Relaxed structures: CuTaO3

The amount of V in CuTaO3 was varied, by putting it in place of one Ta atom (site 1 of 2) in cells of 40 and 20 atoms. In each cell the atoms and the lattice relaxed.

CuTaO3 (C2/m), relaxed in HSE06:
{"group": "C2/m", "cell": {"a": 9.566, "b": 8.562, "c": 6.904, "beta": 92.23}, "sites": [["Cu", "4g", 0, 0.1657, 0], ["Cu", "4i", 0.2223, 0, 0.7967], ["O", "4i", 0.1303, 0, 0.5561], ["O", "4i", 0.1967, 0.5, 0.9633], ["O", "8j", 0.0892, 0.1621, 0.2484], ["O", "8j", 0.1331, 0.3383, 0.6051], ["Ta", "4h", 0, 0.1999, 0.5], ["Ta", "4i", 0.2455, 0, 0.2806]]}

CuTaO3 (C2/m), relaxed in PBEsol:
{"group": "C2/m", "cell": {"a": 9.537, "b": 8.549, "c": 6.771, "beta": 90.74}, "sites": [["Cu", "4g", 0, 0.1504, 0], ["Cu", "4i", 0.2133, 0, 0.8001], ["O", "4i", 0.1288, 0, 0.5568], ["O", "4i", 0.186, 0.5, 0.9767], ["O", "8j", 0.0932, 0.1633, 0.2422], ["O", "8j", 0.1326, 0.3388, 0.6072], ["Ta", "4h", 0, 0.2005, 0.5], ["Ta", "4i", 0.2492, 0, 0.2731]]}

V substituting for Ta (site 1 of 2) in CuTaO3 (C2/m), 12.5% V, relaxed in HSE06:
{"group": "C2", "cell": {"a": 16.437, "b": 8.497, "c": 9.516, "beta": 123.33}, "sites": [["Cu", "4c", 0.1489, 0.7445, 0.4283], ["Cu", "4c", 0.149, 0.2536, 0.9252], ["Cu", "4c", 0.2454, 0.0846, 0.2379], ["Cu", "4c", 0.2493, 0.9196, 0.7506], ["O", "4c", 0.028, 0.7497, 0.3973], ["O", "4c", 0.029, 0.2514, 0.8986], ["O", "4c", 0.0469, 0.9188, 0.9216], ["O", "4c", 0.0519, 0.0858, 0.4168], ["O", "4c", 0.0522, 0.5912, 0.9206], ["O", "4c", 0.0537, 0.4101, 0.4211], ["O", "4c", 0.1194, 0.086, 0.1991], ["O", "4c", 0.1258, 0.9163, 0.7192], ["O", "4c", 0.1269, 0.5896, 0.719], ["O", "4c", 0.1271, 0.4146, 0.2166], ["O", "4c", 0.2303, 0.2383, 0.5271], ["O", "4c", 0.2309, 0.7566, 0.0392], ["Ta", "2a", 0, 0.4451, 0], ["Ta", "2b", 0, 0.5481, 0.5], ["Ta", "2b", 0, 0.9496, 0.5], ["Ta", "4c", 0.107, 0.2461, 0.3472], ["Ta", "4c", 0.1088, 0.7512, 0.8566], ["V", "2a", 0, 0.0412, 0]]}

V substituting for Ta (site 1 of 2) in CuTaO3 (C2/m), 12.5% V, relaxed in PBEsol:
{"group": "C2", "cell": {"a": 16.413, "b": 8.474, "c": 9.491, "beta": 124.83}, "sites": [["Cu", "4c", 0.1497, 0.7525, 0.4345], ["Cu", "4c", 0.1504, 0.2449, 0.9376], ["Cu", "4c", 0.2467, 0.5994, 0.7413], ["Cu", "4c", 0.2494, 0.4036, 0.2497], ["O", "4c", 0.0284, 0.25, 0.899], ["O", "4c", 0.029, 0.7479, 0.4014], ["O", "4c", 0.0492, 0.4181, 0.4235], ["O", "4c", 0.0527, 0.5863, 0.9174], ["O", "4c", 0.0537, 0.0895, 0.4221], ["O", "4c", 0.0544, 0.9088, 0.9216], ["O", "4c", 0.1243, 0.5853, 0.7083], ["O", "4c", 0.1293, 0.4177, 0.2253], ["O", "4c", 0.1293, 0.0896, 0.2244], ["O", "4c", 0.1302, 0.9159, 0.7246], ["O", "4c", 0.2375, 0.7382, 0.0489], ["O", "4c", 0.2376, 0.2575, 0.5522], ["Ta", "2a", 0, 0.0469, 0], ["Ta", "2a", 0, 0.4505, 0], ["Ta", "2b", 0, 0.946, 0.5], ["Ta", "4c", 0.1107, 0.2546, 0.3639], ["Ta", "4c", 0.1119, 0.7457, 0.8563], ["V", "2b", 0, 0.5457, 0.5]]}

V substituting for Ta (site 1 of 2) in CuTaO3 (C2/m), 12.5% V, relaxed in r2SCAN:
{"group": "C2", "cell": {"a": 16.411, "b": 8.462, "c": 9.479, "beta": 124.91}, "sites": [["Cu", "4c", 0.1483, 0.7482, 0.8682], ["Cu", "4c", 0.1487, 0.2545, 0.3669], ["Cu", "4c", 0.2464, 0.9042, 0.7523], ["Cu", "4c", 0.2495, 0.0926, 0.2486], ["O", "4c", 0.0285, 0.25, 0.1578], ["O", "4c", 0.0291, 0.7514, 0.657], ["O", "4c", 0.0494, 0.082, 0.6741], ["O", "4c", 0.0534, 0.9138, 0.187], ["O", "4c", 0.0543, 0.4105, 0.6844], ["O", "4c", 0.055, 0.5907, 0.1863], ["O", "4c", 0.1247, 0.9149, 0.538], ["O", "4c", 0.1297, 0.0824, 0.0309], ["O", "4c", 0.1299, 0.4104, 0.0321], ["O", "4c", 0.1307, 0.5848, 0.5342], ["O", "4c", 0.2386, 0.761, 0.4232], ["O", "4c", 0.2388, 0.2428, 0.9187], ["Ta", "2a", 0, 0.0496, 0], ["Ta", "2a", 0, 0.4529, 0], ["Ta", "2b", 0, 0.5541, 0.5], ["Ta", "4c", 0.1122, 0.2459, 0.8566], ["Ta", "4c", 0.1129, 0.7542, 0.3659], ["V", "2b", 0, 0.9546, 0.5]]}

V substituting for Ta (site 1 of 2) in CuTaO3 (C2/m), 25% V, relaxed in HSE06:
20
Lattice="4.732 -4.2016 0.082 4.732 4.2016 0.082 0.0906 0 6.8452" pbc="T T T"
Cu 4.732 -2.794 0.082
Cu 4.732 2.735 0.082
O 6.6 0.031 0.383
Cu 2.121 0.016 1.42
O 3.864 2.775 1.75
O 3.959 -2.824 1.822
Ta 7.207 0.032 2.075
O 6.027 1.349 2.815
O 5.946 -1.411 2.872
O 1.272 0 3.051
V 4.777 -2.435 3.505
Ta 4.777 2.558 3.505
O 8.282 0 3.958
O 3.609 -1.411 4.138
O 3.527 1.349 4.194
Ta 2.347 0.032 4.934
O 5.596 -2.824 5.187
O 5.691 2.775 5.26
Cu 7.433 0.016 5.59
O 2.955 0.031 6.626

V substituting for Ta (site 1 of 2) in CuTaO3 (C2/m), 25% V, relaxed in PBEsol:
20
Lattice="4.7217 -4.1919 0.0189 4.7217 4.1919 0.0189 0.0007 0 6.7066" pbc="T T T"
Cu 4.722 -2.923 0.019
Cu 4.722 2.873 0.019
O 6.486 0.028 0.197
Cu 2.027 0.023 1.351
O 3.8 2.757 1.618
O 3.901 -2.826 1.689
Ta 7.102 0.001 1.904
O 5.908 -1.391 2.709
O 5.987 1.366 2.664
O 1.209 0.022 2.97
V 4.722 -2.457 3.372
Ta 4.722 2.548 3.372
O 8.235 0.022 3.774
O 3.536 -1.391 4.035
O 3.457 1.366 4.08
Ta 2.342 0.001 4.84
O 5.544 -2.826 5.055
O 5.645 2.757 5.126
Cu 7.418 0.023 5.393
O 2.958 0.028 6.548

V substituting for Ta (site 1 of 2) in CuTaO3 (C2/m), 25% V, relaxed in r2SCAN:
20
Lattice="4.7156 -4.1866 -0.0158 4.7156 4.1866 -0.0158 -0.0487 0 6.6994" pbc="T T T"
Cu 4.716 -2.889 -0.016
Cu 4.716 2.835 -0.016
O 6.43 0.026 0.133
Cu 2.06 0.024 1.354
O 3.761 2.759 1.583
O 3.856 -2.82 1.651
Ta 7.058 0.006 1.831
O 5.943 1.362 2.608
O 5.871 -1.392 2.658
O 1.188 0.016 2.957
V 4.691 -2.452 3.334
Ta 4.691 2.546 3.334
O 8.195 0.016 3.711
O 3.512 -1.392 4.009
O 3.44 1.362 4.059
Ta 2.325 0.006 4.836
O 5.526 -2.82 5.017
O 5.622 2.759 5.085
Cu 7.322 0.024 5.313
O 2.952 0.026 6.534
